Crystal record: SbIn3O6 (R3)

This crystal was built from BiIn3O6 (R3; itself made from In2O3 by substitution) by replacing Bi by Sb.

Structure relaxed by PBEsol in the program VASP. Also run on that structure: the hybrid HSE06@PBE (GPAW) and r2SCAN+D4 (VASP). Relaxed separately: the machine-learned potential SevenNet-0.

Computing times, on virtual CPUs of a shared server
Method | k-points | One run
PBEsol (VASP) | 5×5×5 | not given
r2SCAN+D4 (VASP) | 5×5×5 | not given
HSE06@PBE (GPAW) | 3×3×3 | 3.5 min on 4 CPUs
SevenNet-0 | n/a | under 1 s on 1 CPU
One run is the wall time to compute the 10-atom cell from scratch, at fixed geometry with those k-points, plus any analysis of its bands, orbitals and charges, which differs between methods.

In PBEsol, the valence edge lies off the points of symmetry and was only roughly located, which at times puts the hole mass 10% or more off.

Property | Method and value
Band gap (eV) | PBEsol gives 1.32, HSE06@PBE gives 2.19, r2SCAN+D4 gives 1.64
Formation energy (eV/atom) | PBEsol gives −1.517, SevenNet-0 gives −1.468
Volume per atom (Å³) | PBEsol gives 13.32, SevenNet-0 gives 13.71
Bulk modulus (GPa) | SevenNet-0 gives 119
Harmonic-mean electron mass (m_e) | PBEsol gives 1.078
Harmonic-mean hole mass (m_e) | PBEsol gives 1.81

In PBEsol the gap is indirect; the valence edge is mainly O p and Sb s; the conduction edge is mainly O p and In s.

At 0 K, SevenNet-0 finds no imaginary vibration in a supercell of 80 atoms.

The crystal is trigonal (R3). Its primitive cell in extended XYZ format, in Å:
10
Lattice="0.3266 -5.8359 0 4.22 -2.9052 -2.8135 4.22 -2.9052 2.8135" pbc="T T T"
O 6.513 -5.753 -1.21
O 5.26 -6.696 2.115
O 3.586 -7.956 -0.906
O 2.361 -5.821 1.157
O 5.096 -3.762 0.82
O 3.495 -4.967 -1.977
In 3.138 -4.168 0
In 1.255 -1.668 0
In 7.52 -9.99 0
Sb 5.609 -7.452 0

In has 6 O at 2.12 to 2.29 Å; Sb has 6 O at 2.27 to 2.30 Å.